Computed properties of W4S6TeSe (Pm)

This crystal was built from W2S3Te (R3m; itself made from WS2 by substitution) by replacing 50% of the Te by Se in an ordered pattern.

Method
Structure relaxed by r2SCAN+D3(BJ) in the program VASP. Also run on that structure: the hybrid HSE06+D3(BJ) (VASP).

Computing times, on virtual CPUs of a shared Intel Xeon server
Method | k-points | One run
r2SCAN+D3(BJ) (VASP) | 8×5×2 | 3.5 min on 2 CPUs
r2SCAN+rVV10 (VASP) | 8×5×2 | 11 min on 1 CPU
DD-r2SCANH (VASP) | 5×3×1 | 2.5 min on 4 CPUs
HSE06+D3(BJ) (VASP) | 5×3×1 | 5.6 min on 4 CPUs
One run is the wall time to compute the 12-atom cell from scratch, at fixed geometry with those k-points, plus any analysis of its bands, orbitals and charges, which differs between methods. One run of DD-r2SCANH (VASP) leaves out the run for its permittivity.

Spin-orbit coupling is left out of the properties listed below, though the crystal holds Te and W. The formation energy's elemental references include the S8 molecule.

Properties
Band gap (eV): r2SCAN+D3(BJ) gives 0.74, HSE06+D3(BJ) gives 1.10
Formation energy (eV/atom): r2SCAN+D3(BJ) gives −0.790
Volume per atom (Å³): r2SCAN+D3(BJ) gives 19.19
Bulk modulus (GPa): r2SCAN+D3(BJ) gives 58

In r2SCAN+D3(BJ) the gap is indirect; the valence edge is mainly W d and S p; the conduction edge is mainly W d.

Stability
At 0 K, rev-vdW-DF2 in the program VASP finds no imaginary vibration at the zone centre. Its r2SCAN+D3(BJ) energy of mixing from W2S3Te and W2S3Se in the R3m structure is −3 meV/atom.

Structure
data_W4S6TeSe
_symmetry_space_group_name_H-M 'Pm'
_symmetry_Int_Tables_number 6
_cell_length_a 5.584
_cell_length_b 3.228
_cell_length_c 12.905
_cell_angle_alpha 90
_cell_angle_beta 98.27
_cell_angle_gamma 90
loop_
_atom_site_label
_atom_site_fract_x
_atom_site_fract_y
_atom_site_fract_z
S1 0.7049 0 0.1134
S2 0.2036 0.5 0.1138
S3 0.124 0.5 0.8721
S4 0.6238 0 0.8722
S5 0.2114 0 0.6373
S6 0.7126 0.5 0.6351
Se1 0.1283 0 0.3834
Te1 0.6221 0.5 0.3649
W1 0.0084 0.5 0.5168
W2 0.5033 0 0.5173
W3 0.9976 0 0.9928
W4 0.4973 0.5 0.993